Relaxed structures: TaC

Films of TaC with (11-20) faces were cut to different thicknesses. Each has the bulk's composition, and bare surfaces. The in-plane lattice was held at the bulk's, and all atoms relaxed.

The (11-20) surface of TaC (P-6m2), 6.0 Å film, relaxed in PBEsol (VASP):
8
Lattice="2.8625 0 0 0 5.2388 0 0 0 17.5369" pbc="T T F"
Ta 1.431 2.455 6.606
C 0 1.017 6.794
C 0 3.501 7.94
Ta 1.431 0.012 8.034
Ta 1.431 2.632 9.503
C 0 0.881 9.597
C 0 3.637 10.743
Ta 1.431 5.074 10.931

The (11-20) surface of TaC (P-6m2), 7.6 Å film, relaxed in PBEsol (VASP):
10
Lattice="2.8625 0 0 0 5.2388 0 0 0 19.0493" pbc="T T F"
Ta 1.431 2.453 6.619
C 0 1.006 6.735
Ta 1.431 0.029 8.009
C 0 3.499 7.957
C 0 0.876 9.525
Ta 1.431 2.614 9.525
Ta 1.431 0.029 11.04
C 0 3.499 11.092
C 0 1.006 12.314
Ta 1.431 2.453 12.431

The (11-20) surface of TaC (P-6m2), 9.1 Å film, relaxed in PBEsol (VASP):
12
Lattice="2.8625 0 0 0 5.2388 0 0 0 20.5616" pbc="T T F"
Ta 1.431 2.441 6.614
C 0 0.999 6.731
C 0 3.505 7.948
Ta 1.431 0.027 8.018
C 0 0.877 9.54
Ta 1.431 2.629 9.502
C 0 3.496 11.022
Ta 1.431 0.009 11.06
Ta 1.431 2.646 12.543
C 0 0.885 12.614
C 0 3.619 13.831
Ta 1.431 5.06 13.947

The (11-20) surface of TaC (P-6m2), 10.6 Å film, relaxed in PBEsol (VASP):
14
Lattice="2.8625 0 0 0 5.2388 0 0 0 22.0739" pbc="T T F"
Ta 1.431 2.451 6.627
C 0 1.005 6.736
Ta 1.431 0.026 8.013
C 0 3.506 7.957
C 0 0.872 9.533
Ta 1.431 2.61 9.518
Ta 1.431 0.005 11.037
C 0 3.503 11.037
C 0 0.872 12.54
Ta 1.431 2.61 12.556
Ta 1.431 0.026 14.061
C 0 3.506 14.117
C 0 1.005 15.338
Ta 1.431 2.451 15.447
